Computed properties of Ag4CuIn (P4/mmm)

The starting structure is a calculated one from the Alexandria database (agm005887047).

Method
Our DFT code relaxed the cell in r2SCAN, with our DFT code's soft PAW datasets, plane waves to 500 eV, Gaussian smearing of 0.1 eV. A copy was also relaxed with PBEsol (our DFT code), the machine-learned potential MACE-MPA-0 and r2SCAN+D3(BJ) (our DFT code).

Computing times, on virtual CPUs of a shared AMD EPYC server
Method | k-points | One run
r2SCAN (our DFT code) | 13×13×4 | 58 s on 1 CPU
r2SCAN (VASP) | 13×13×4 | not given
PBEsol (our DFT code) | 13×13×4 | 37 s on 1 CPU
r2SCAN+D3(BJ) (our DFT code) | 13×13×4 | 38 s on 1 CPU
HSE06 (our DFT code) | 12×12×4 | 2.2 min on 8 CPUs
HISS (our DFT code) | 12×12×4 | 38 s on 8 CPUs
MACE-MPA-0 | n/a | under 1 s on 1 CPU
One run is the wall time to compute the 6-atom cell from scratch, at fixed geometry with those k-points, plus any analysis of its bands, orbitals and charges, which differs between methods.

The density of states is a broadened average over interpolated bands, and can be 20% or more from the value at the Fermi level itself.

Properties
Formation energy (eV/atom): r2SCAN gives 0.045, PBEsol gives 0.035, MACE-MPA-0 gives 0.039, r2SCAN+D3(BJ) gives 0.047
Volume per atom (Å³): r2SCAN gives 17.22, PBEsol gives 16.67, MACE-MPA-0 gives 17.94, r2SCAN+D3(BJ) gives 16.80
Bulk modulus (GPa): PBEsol gives 107, MACE-MPA-0 gives 73
Density of states at E_F (states/eV per atom): r2SCAN gives 0.27, PBEsol gives 0.29, r2SCAN+D3(BJ) gives 0.27
Shear modulus (GPa): PBEsol gives 22, MACE-MPA-0 gives 16
Debye temperature from elasticity (K): PBEsol gives 194, MACE-MPA-0 gives 167
Highest phonon at Γ (cm⁻¹): PBEsol gives 192, MACE-MPA-0 gives 162

It has no band gap in r2SCAN. It has none in HSE06 or HISS either.

Stability
At 0 K, PBEsol finds no imaginary vibration at the zone centre. In r2SCAN it is unstable against its elements.

Structure
data_Ag4CuIn
_symmetry_space_group_name_H-M 'P4/mmm'
_symmetry_Int_Tables_number 123
_cell_length_a 3.01
_cell_length_b 3.01
_cell_length_c 11.401
_cell_angle_alpha 90
_cell_angle_beta 90
_cell_angle_gamma 90
loop_
_atom_site_label
_atom_site_fract_x
_atom_site_fract_y
_atom_site_fract_z
Cu1 0 0 0
Ag1 0 0 0.3119
Ag2 0.5 0.5 0.1399
In1 0.5 0.5 0.5